Relaxed structures: Ni2GaBi

Films of Ni2GaBi with (100) faces were cut to different thicknesses. Each has the bulk's composition, and bare surfaces. Indices refer to the conventional cell of the ordered crystal (Pmn21). The in-plane lattice was held at the bulk's, and all atoms relaxed.

The (100) surface of Ni2GaBi (Pmn21), 4.0 Å film, relaxed in PBE (VASP):
8
Lattice="6.2358 0 0 0 5.1712 0 0 0 15.0236" pbc="T T F"
Bi 3.67 3.261 6.439
Ga 0.47 4.539 6.368
Ni 0.762 1.765 6.562
Ni 4.68 0.778 6.876
Ni 1.556 3.364 8.148
Ni 5.473 4.35 8.462
Bi 2.566 0.675 8.585
Ga 5.766 1.953 8.656

The (100) surface of Ni2GaBi (Pmn21), 6.1 Å film, relaxed in PBE (VASP):
12
Lattice="6.2358 0 0 0 5.1712 0 0 0 17.0472" pbc="T T F"
Bi 3.642 3.196 6.208
Ni 4.827 0.751 6.694
Ni 0.927 1.957 6.654
Ga 0.48 4.474 6.809
Bi 2.703 0.766 8.524
Ga 5.737 1.984 8.524
Ni 1.895 3.354 8.524
Ni 4.716 4.166 8.524
Ga 0.48 4.474 10.239
Ni 4.827 0.751 10.353
Ni 0.927 1.957 10.394
Bi 3.642 3.196 10.839

The (100) surface of Ni2GaBi (Pmn21), 8.1 Å film, relaxed in PBE (VASP):
16
Lattice="6.2358 0 0 0 5.1712 0 0 0 19.0708" pbc="T T F"
Bi 3.758 3.218 6.358
Ni 0.77 1.987 6.619
Ga 0.494 4.509 6.628
Ni 4.826 0.799 6.732
Bi 2.656 0.686 8.382
Ni 1.578 3.321 8.521
Ni 5.055 4.291 8.572
Ga 5.756 1.875 8.685
Ga 0.48 4.46 10.385
Ni 1.181 1.705 10.499
Ni 4.657 0.735 10.55
Bi 3.58 3.271 10.689
Ni 1.41 3.384 12.338
Ga 5.742 1.923 12.443
Ni 5.466 4.573 12.452
Bi 2.478 0.633 12.713
